Relaxed structures: PbMn2Cl6

Films of PbMn2Cl6 were cut with (11-20) or (10-11) faces. Each has the bulk's composition, and bare surfaces. Indices refer to the conventional cell of the ordered crystal (P-31m). The in-plane lattice was held at the bulk's, and all atoms relaxed.

The (11-20) surface of PbMn2Cl6 (P-31m), 9.7 Å film, spin-polarized, relaxed in HSE06:
27
Lattice="6.2745 0 0 0 11.3949 0 0 0 21.7959" pbc="T T F"
Cl 1.889 3.682 6.423
Cl 1.889 7.713 6.423
Cl 2.077 0 6.47
Pb 0.454 5.697 7.542
Mn 3.005 1.873 7.719
Mn 3.005 9.521 7.719
Cl 4.62 0 8.491
Cl 4.51 3.576 8.78
Cl 4.51 7.819 8.78
Cl 1.622 2.074 9.746
Cl 1.622 9.32 9.746
Cl 1.706 5.697 9.991
Pb 0 0 10.898
Mn 3.137 3.747 10.898
Mn 3.137 7.647 10.898
Cl 4.568 5.697 11.805
Cl 4.653 2.074 12.05
Cl 4.653 9.32 12.05
Cl 1.764 3.576 13.016
Cl 1.764 7.819 13.016
Cl 1.654 0 13.305
Mn 3.269 1.873 14.077
Mn 3.269 9.521 14.077
Pb 5.821 5.697 14.254
Cl 4.198 0 15.326
Cl 4.385 3.682 15.373
Cl 4.385 7.713 15.373

The (11-20) surface of PbMn2Cl6 (P-31m), 9.7 Å film, spin-polarized, relaxed in PBEsol:
27
Lattice="6.1856 0 0 0 11.1669 0 0 0 21.7959" pbc="T T F"
Cl 1.891 3.59 6.523
Cl 1.891 7.576 6.523
Cl 2.018 0 6.586
Pb 0.404 5.583 7.621
Mn 2.97 1.836 7.791
Mn 2.97 9.331 7.791
Cl 4.566 0 8.506
Cl 4.473 3.509 8.834
Cl 4.473 7.658 8.834
Cl 1.608 2.051 9.768
Cl 1.608 9.116 9.768
Cl 1.671 5.583 10.036
Pb 0 0 10.898
Mn 3.093 3.686 10.898
Mn 3.093 7.481 10.898
Cl 4.514 5.583 11.76
Cl 4.578 2.051 12.028
Cl 4.578 9.116 12.028
Cl 1.712 3.509 12.962
Cl 1.712 7.658 12.962
Cl 1.619 0 13.29
Mn 3.216 1.836 14.005
Mn 3.216 9.331 14.005
Pb 5.782 5.583 14.175
Cl 4.168 0 15.21
Cl 4.294 3.59 15.273
Cl 4.294 7.576 15.273

The (10-11) surface of PbMn2Cl6 (P-31m), 12.4 Å film, spin-polarized, relaxed in HSE06:
27
Lattice="6.5788 0 0 -3.2894 8.4753 0 0 0 24.3034" pbc="T T F"
Cl 2.009 8.428 6.395
Cl 4.227 3.417 6.798
Mn 3.501 1.15 7.457
Cl -1.134 7.313 7.452
Pb -0.222 4.616 8.017
Cl 1.248 1.987 8.106
Mn 3.33 8.215 8.459
Cl 2.37 5.948 9.061
Cl 4.643 1.021 9.613
Cl -1.193 4.559 10.613
Cl -2.299 8.038 10.903
Mn 3.241 5.791 11.38
Cl 2.098 3.523 11.755
Pb 3.289 0.865 12.152
Cl 1.191 6.683 12.549
Mn 0.048 4.414 12.923
Cl 5.588 2.167 13.401
Cl -2.096 5.647 13.691
Cl 1.936 0.709 14.69
Cl 0.92 4.257 15.242
Mn -0.04 1.99 15.844
Cl 2.041 8.219 16.197
Pb 3.512 5.59 16.286
Mn 3.078 0.58 16.847
Cl 4.424 2.892 16.852
Cl -0.938 6.788 17.505
Cl 1.28 1.777 17.909

The (10-11) surface of PbMn2Cl6 (P-31m), 12.4 Å film, spin-polarized, relaxed in PBEsol:
27
Lattice="6.4472 0 0 -3.2236 8.3328 0 0 0 24.3034" pbc="T T F"
Cl 1.976 8.254 6.501
Cl 4.095 3.308 6.878
Cl -1.107 7.194 7.536
Mn 3.431 1.101 7.555
Pb -0.209 4.5 8.089
Cl 1.223 1.936 8.237
Mn 3.267 8.058 8.528
Cl 2.319 5.82 9.106
Cl 4.571 1.003 9.653
Cl -1.177 4.459 10.657
Cl -2.271 7.885 10.925
Mn 3.176 5.681 11.386
Cl 2.046 3.469 11.755
Pb 3.224 0.85 12.152
Cl 1.177 6.565 12.548
Mn 0.048 4.352 12.917
Cl 5.495 2.149 13.379
Cl -2.047 5.574 13.647
Cl 1.876 0.698 14.65
Cl 0.904 4.214 15.198
Mn -0.043 1.976 15.775
Cl 2 8.097 16.066
Pb 3.433 5.533 16.214
Mn 3.016 0.6 16.749
Cl 4.331 2.84 16.767
Cl -0.872 6.726 17.425
Cl 1.247 1.779 17.802

The (10-11) surface of PbMn2Cl6 (P-31m), 12.4 Å film, spin-polarized, relaxed in r2SCAN:
27
Lattice="6.5375 0 0 -3.2687 8.4289 0 0 0 24.3034" pbc="T T F"
Cl 2.017 8.379 6.437
Cl 4.163 3.383 6.836
Mn 3.477 1.128 7.495
Cl -1.12 7.291 7.5
Pb -0.202 4.57 8.027
Cl 1.245 1.984 8.215
Mn 3.309 8.172 8.505
Cl 2.349 5.905 9.081
Cl 4.624 1.027 9.633
Cl -1.178 4.533 10.613
Cl -2.3 7.989 10.933
Mn 3.221 5.748 11.388
Cl 2.082 3.502 11.747
Pb 3.269 0.86 12.152
Cl 1.186 6.648 12.557
Mn 0.047 4.402 12.915
Cl 5.569 2.16 13.37
Cl -2.091 5.616 13.69
Cl 1.913 0.693 14.67
Cl 0.92 4.244 15.223
Mn -0.04 1.977 15.799
Cl 2.024 8.165 16.089
Pb 3.471 5.58 16.276
Mn 3.061 0.592 16.808
Cl 4.388 2.859 16.803
Cl -0.894 6.767 17.467
Cl 1.252 1.77 17.867
